Hexagonal Mg3Ir2RhSn3 from first principles

Mg3Ir2RhSn3 was derived from Mg3Ir2RhGa3 (P-62m) by replacing Ga by Sn.

We optimised the atoms and lattice with plane-wave r2SCAN, keeping the symmetry. For comparison we relaxed it with the hybrid HSE06 and PBEsol.

Computing times, on virtual CPUs of a shared AMD EPYC server
Method | k-points | One run
r2SCAN | 5×5×10 | 43 s on 1 CPU
PBEsol | 5×5×10 | 33 s on 1 CPU
r2SCAN+SOC | 5×5×10 | 56 s on 2 CPUs
HSE06 | 5×5×10 | 64 s on 6 CPUs
HSE12s+SOC | 5×5×10 | 4.3 min on 16 CPUs
One run is the wall time to compute the 9-atom cell from scratch, at fixed geometry with those k-points, plus any analysis of its bands, orbitals and charges, which differs between methods.

The resistivity is only the part that phonons cause in a perfect, ordered crystal, by the Boltzmann equation with harmonic phonons and no thermal expansion. In tests, half of 74 compounds measured 1.1 to 2 times r2SCAN's value, or 1.2 to 2.1 times PBEsol's, in part from their defects. A quarter measured more, carbides often several times as much, and a few about a third less than was computed. Spin-orbit coupling is left out, and can matter with Ir: in tests with Ta, W, Re, Ir and Pt, leaving it out put the resistivity 4 to 36% low. The mean over directions is the inverse of the mean conductivity, and is near a polycrystal's value. HSE06 tends to make a metal's bands too wide and its moments too large, so a GGA is often nearer to measurement.

The crystal is hexagonal (P-62m). Its primitive cell in extended XYZ format, in Å:
9
Lattice="7.5384 0 0 -3.7692 6.5284 0 0 0 3.2686" pbc="T T T"
Mg -2.319 4.016 0
Mg 4.637 0 0
Mg 1.451 2.512 0
Sn -1.074 1.861 1.634
Sn 2.148 0 1.634
Sn 2.695 4.668 1.634
Rh 0 0 0
Ir 3.769 2.176 1.634
Ir 0 4.352 1.634

At 0 K, r2SCAN finds no imaginary vibration in a supercell of 144 atoms.

Formation energy (eV/atom): r2SCAN gives −0.410, HSE06 gives −0.488, PBEsol gives −0.401
Volume per atom (Å³): r2SCAN gives 17.87, HSE06 gives 17.66, PBEsol gives 17.67
Resistivity from phonons at 300 K (mean over directions), in μΩ cm: r2SCAN gives 23.2, PBEsol gives 22.6
Bulk modulus (GPa): PBEsol gives 120

It has no band gap in r2SCAN. It has none in HSE06 or HSE12s+SOC either.